Relaxed structures: CaTiO3

In CaTiO3, a fraction x of the Ca atoms was replaced by Sr. Every composition used one cell of 10 atoms with 2 of these sites, and the atoms and the lattice relaxed.

CaTiO3 (I4/mcm), unstable to distortion according to a learned potential, relaxed in mBEEF (VASP):
{"group": "I4/mcm", "cell": {"a": 5.39, "c": 7.794}, "sites": [["Ca", "4b", 0, 0.5, 0.25], ["O", "4a", 0, 0, 0.25], ["O", "8h", 0.1963, 0.3037, 0], ["Ti", "4c", 0, 0, 0]]}

SrCaTi2O6 (I-42m), relaxed in HSE06 (VASP):
{"group": "I-42m", "cell": {"a": 5.429, "c": 7.8}, "sites": [["Ca", "2b", 0, 0, 0.5], ["O", "4c", 0, 0.5, 0], ["O", "8i", 0.2079, 0.2079, 0.7412], ["Sr", "2a", 0, 0, 0], ["Ti", "4d", 0, 0.5, 0.25]]}

SrCaTi2O6 (I-42m), relaxed in mBEEF (VASP):
{"group": "I-42m", "cell": {"a": 5.458, "c": 7.832}, "sites": [["Ca", "2b", 0, 0, 0.5], ["O", "4c", 0, 0.5, 0], ["O", "8i", 0.2097, 0.2097, 0.7422], ["Sr", "2a", 0, 0, 0], ["Ti", "4d", 0, 0.5, 0.25]]}

SrTiO3 (I4/mcm), relaxed in mBEEF (VASP):
{"group": "I4/mcm", "cell": {"a": 5.537, "c": 7.841}, "sites": [["O", "4a", 0, 0, 0.25], ["O", "8h", 0.2387, 0.2613, 0], ["Sr", "4b", 0, 0.5, 0.25], ["Ti", "4c", 0, 0, 0]]}
